Trigonal TiWNb2Co8 from first principles

This crystal was derived from TiTaNb2Co8 (P3m1; itself made from NbCo2 by substitution) by replacing Ta by W.

VASP relaxed the cell in PBEsol, with PBE PAW potentials (Ti_sv, Co, Nb_sv, W_sv), a 450 eV cutoff, Gaussian smearing of 0.1 eV. A copy was also relaxed with the machine-learned potential SevenNet-0.

Computing times, on virtual CPUs of a shared server
Method | k-points | Work | Runs | Total CPU time
PBEsol (VASP) | 9×9×5 | 3 cells of 12 atoms, relaxed | 25 | 7 h
SevenNet-0 | n/a | 3 cells of 12 atoms, relaxed, with phonons and elastic constants | 202 | 4.9 min
This crystal was computed as one of a series. A total includes any relaxation, mostly from another method's geometry, and further runs for band edges, spin states, other properties or references, whose cells and meshes can differ.

The density of states is a broadened average over interpolated bands, and can be 20% or more from the value at the Fermi level itself. The spins were started parallel, and another order may lie lower.

The crystal is trigonal, P3m1 (No. 156), with a = 4.663 Å, c = 7.591 Å. Its sites are Ti 1c (2/3, 1/3, 0.557); Co 1a (0, 0, 0.501), 1a (0, 0, 0.000), 3d (0.3365, 0.1682, 0.253), 3d (0.1686, 0.3372, 0.747); Nb 1c (2/3, 1/3, 0.929), 1b (1/3, 2/3, 0.073); W 1b (1/3, 2/3, 0.438).

At 0 K, SevenNet-0 finds no imaginary vibration in a supercell of 48 atoms.

Property | PBEsol | SevenNet-0
Formation energy (eV/atom) | −0.185 | −0.202
Spin moment per atom (μB) | 0.13 | n/a
Volume per atom (Å³) | 11.91 | 12.47
Bulk modulus (GPa) | n/a | 213
Density of states within 0.4 eV of E_F (states/eV per atom) | 1.48 | n/a

It has no band gap in PBEsol, and the states at the Fermi level are mainly Co d. In Quantum ESPRESSO, PBEsol converged to another spin state.